Relaxed structures: SrC2

In SrC2, one Sr atom in 8 was replaced by Y, Ba or La. All runs used one cell of 24 atoms, in which the atoms and the lattice relaxed.

SrC2 (I4/mmm), relaxed in rVV10 (our DFT code):
{"group": "I4/mmm", "cell": {"a": 4.103, "c": 6.798}, "sites": [["C", "4e", 0, 0, 0.4073], ["Sr", "2a", 0, 0, 0]]}

SrC2 (I4/mmm), relaxed in r2SCAN+rVV10 (our DFT code):
{"group": "I4/mmm", "cell": {"a": 4.077, "c": 6.788}, "sites": [["C", "4e", 0, 0, 0.4077], ["Sr", "2a", 0, 0, 0]]}

Y substituting for Sr in SrC2 (I4/mmm), 1 in 8, spin-polarized, relaxed in r2SCAN (our DFT code):
{"group": "I4/mmm", "cell": {"a": 8.062, "c": 13.405}, "sites": [["C", "4e", 0, 0, 0.1912], ["C", "4e", 0, 0, 0.2854], ["C", "8g", 0, 0.5, 0.2032], ["C", "16m", 0.2389, 0.2389, 0.0469], ["Sr", "2b", 0, 0, 0.5], ["Sr", "4c", 0, 0.5, 0], ["Sr", "8f", 0.25, 0.25, 0.25], ["Y", "2a", 0, 0, 0]]}

Y substituting for Sr in SrC2 (I4/mmm), 1 in 8, spin-polarized, relaxed in PBE (GPAW):
{"group": "I4/mmm", "cell": {"a": 8.088, "c": 13.408}, "sites": [["C", "4e", 0, 0, 0.1907], ["C", "4e", 0, 0, 0.2855], ["C", "8g", 0, 0.5, 0.2029], ["C", "16m", 0.2383, 0.2383, 0.0472], ["Sr", "2b", 0, 0, 0.5], ["Sr", "4c", 0, 0.5, 0], ["Sr", "8f", 0.25, 0.25, 0.25], ["Y", "2a", 0, 0, 0]]}

Y substituting for Sr in SrC2 (I4/mmm), 1 in 8, spin-polarized, relaxed in rVV10 (our DFT code):
{"group": "I4/mmm", "cell": {"a": 8.075, "c": 13.406}, "sites": [["C", "4e", 0, 0, 0.1914], ["C", "4e", 0, 0, 0.286], ["C", "8g", 0, 0.5, 0.203], ["C", "16m", 0.2393, 0.2393, 0.0471], ["Sr", "2b", 0, 0, 0.5], ["Sr", "4c", 0, 0.5, 0], ["Sr", "8f", 0.25, 0.25, 0.25], ["Y", "2a", 0, 0, 0]]}

Y substituting for Sr in SrC2 (I4/mmm), 1 in 8, spin-polarized, relaxed in r2SCAN+rVV10 (our DFT code):
{"group": "I4/mmm", "cell": {"a": 8.017, "c": 13.373}, "sites": [["C", "4e", 0, 0, 0.1913], ["C", "4e", 0, 0, 0.2857], ["C", "8g", 0, 0.5, 0.2031], ["C", "16m", 0.2391, 0.2391, 0.047], ["Sr", "2b", 0, 0, 0.5], ["Sr", "4c", 0, 0.5, 0], ["Sr", "8f", 0.25, 0.25, 0.25], ["Y", "2a", 0, 0, 0]]}

Ba substituting for Sr in SrC2 (I4/mmm), 1 in 8, relaxed in r2SCAN (our DFT code):
{"group": "I4/mmm", "cell": {"a": 8.278, "c": 13.726}, "sites": [["Ba", "2a", 0, 0, 0], ["C", "4e", 0, 0, 0.2105], ["C", "4e", 0, 0, 0.3017], ["C", "8g", 0, 0.5, 0.2043], ["C", "16m", 0.2453, 0.2453, 0.4543], ["Sr", "2b", 0, 0, 0.5], ["Sr", "4c", 0, 0.5, 0], ["Sr", "8f", 0.25, 0.25, 0.25]]}

Ba substituting for Sr in SrC2 (I4/mmm), 1 in 8, relaxed in PBE (GPAW):
{"group": "I4/mmm", "cell": {"a": 8.312, "c": 13.73}, "sites": [["Ba", "2a", 0, 0, 0], ["C", "4e", 0, 0, 0.2105], ["C", "4e", 0, 0, 0.3023], ["C", "8g", 0, 0.5, 0.204], ["C", "16m", 0.2455, 0.2455, 0.454], ["Sr", "2b", 0, 0, 0.5], ["Sr", "4c", 0, 0.5, 0], ["Sr", "8f", 0.25, 0.25, 0.25]]}

Ba substituting for Sr in SrC2 (I4/mmm), 1 in 8, relaxed in rVV10 (our DFT code):
{"group": "I4/mmm", "cell": {"a": 8.28, "c": 13.709}, "sites": [["Ba", "2a", 0, 0, 0], ["C", "4e", 0, 0, 0.2104], ["C", "4e", 0, 0, 0.3022], ["C", "8g", 0, 0.5, 0.204], ["C", "16m", 0.2452, 0.2452, 0.454], ["Sr", "2b", 0, 0, 0.5], ["Sr", "4c", 0, 0.5, 0], ["Sr", "8f", 0.25, 0.25, 0.25]]}

Ba substituting for Sr in SrC2 (I4/mmm), 1 in 8, relaxed in r2SCAN+rVV10 (our DFT code):
{"group": "I4/mmm", "cell": {"a": 8.229, "c": 13.69}, "sites": [["Ba", "2a", 0, 0, 0], ["C", "4e", 0, 0, 0.2104], ["C", "4e", 0, 0, 0.3018], ["C", "8g", 0, 0.5, 0.2042], ["C", "16m", 0.2452, 0.2452, 0.4542], ["Sr", "2b", 0, 0, 0.5], ["Sr", "4c", 0, 0.5, 0], ["Sr", "8f", 0.25, 0.25, 0.25]]}

La substituting for Sr in SrC2 (I4/mmm), 1 in 8, spin-polarized, relaxed in r2SCAN (our DFT code):
{"group": "I4/mmm", "cell": {"a": 8.142, "c": 13.517}, "sites": [["C", "4e", 0, 0, 0.2001], ["C", "4e", 0, 0, 0.2933], ["C", "8g", 0, 0.5, 0.2036], ["C", "16m", 0.2449, 0.2449, 0.0465], ["La", "2a", 0, 0, 0], ["Sr", "2b", 0, 0, 0.5], ["Sr", "4c", 0, 0.5, 0], ["Sr", "8f", 0.25, 0.25, 0.25]]}

La substituting for Sr in SrC2 (I4/mmm), 1 in 8, spin-polarized, relaxed in PBE (GPAW):
{"group": "I4/mmm", "cell": {"a": 8.168, "c": 13.518}, "sites": [["C", "4e", 0, 0, 0.1997], ["C", "4e", 0, 0, 0.2936], ["C", "8g", 0, 0.5, 0.2032], ["C", "16m", 0.2443, 0.2443, 0.0469], ["La", "2a", 0, 0, 0], ["Sr", "2b", 0, 0, 0.5], ["Sr", "4c", 0, 0.5, 0], ["Sr", "8f", 0.25, 0.25, 0.25]]}

La substituting for Sr in SrC2 (I4/mmm), 1 in 8, spin-polarized, relaxed in rVV10 (our DFT code):
{"group": "I4/mmm", "cell": {"a": 8.152, "c": 13.515}, "sites": [["C", "4e", 0, 0, 0.2003], ["C", "4e", 0, 0, 0.294], ["C", "8g", 0, 0.5, 0.2033], ["C", "16m", 0.2453, 0.2453, 0.0468], ["La", "2a", 0, 0, 0], ["Sr", "2b", 0, 0, 0.5], ["Sr", "4c", 0, 0.5, 0], ["Sr", "8f", 0.25, 0.25, 0.25]]}

La substituting for Sr in SrC2 (I4/mmm), 1 in 8, spin-polarized, relaxed in r2SCAN+rVV10 (our DFT code):
{"group": "I4/mmm", "cell": {"a": 8.096, "c": 13.484}, "sites": [["C", "4e", 0, 0, 0.2001], ["C", "4e", 0, 0, 0.2935], ["C", "8g", 0, 0.5, 0.2034], ["C", "16m", 0.2452, 0.2452, 0.0467], ["La", "2a", 0, 0, 0], ["Sr", "2b", 0, 0, 0.5], ["Sr", "4c", 0, 0.5, 0], ["Sr", "8f", 0.25, 0.25, 0.25]]}
